Relaxed structures: BaPbHf2O6

In BaPbHf2O6, every Pb atom was replaced by Ca or Sr. Each began in the structure of BaPbHf2O6, and the atoms and the lattice relaxed within its symmetry.

BaPbHf2O6 (I4mm), relaxed in r2SCAN (our DFT code) (doubtful):
{"group": "I4mm", "cell": {"a": 5.88, "c": 8.369}, "sites": [["Ba", "2a", 0, 0, 0.7936], ["Hf", "4b", 0, 0.5, 0.0406], ["O", "4b", 0, 0.5, 0.2821], ["O", "8c", 0.242, 0.242, 0.5222], ["Pb", "2a", 0, 0, 0.3321]]}

BaPbHf2O6 (I4mm), relaxed in PBE (CP2K):
{"group": "I4mm", "cell": {"a": 5.901, "c": 8.38}, "sites": [["Ba", "2a", 0, 0, 0.7917], ["Hf", "4b", 0, 0.5, 0.0396], ["O", "4b", 0, 0.5, 0.2825], ["O", "8c", 0.2443, 0.2443, 0.526], ["Pb", "2a", 0, 0, 0.3203]]}

BaCaHf2O6 (I4mm), unstable to distortion according to a learned potential, relaxed in PBE (CP2K):
{"group": "I4mm", "cell": {"a": 5.854, "c": 8.383}, "sites": [["Ba", "2a", 0, 0, 0.7925], ["Ca", "2a", 0, 0, 0.3422], ["Hf", "4b", 0, 0.5, 0.0401], ["O", "4b", 0, 0.5, 0.2805], ["O", "8c", 0.2418, 0.2418, 0.521]]}
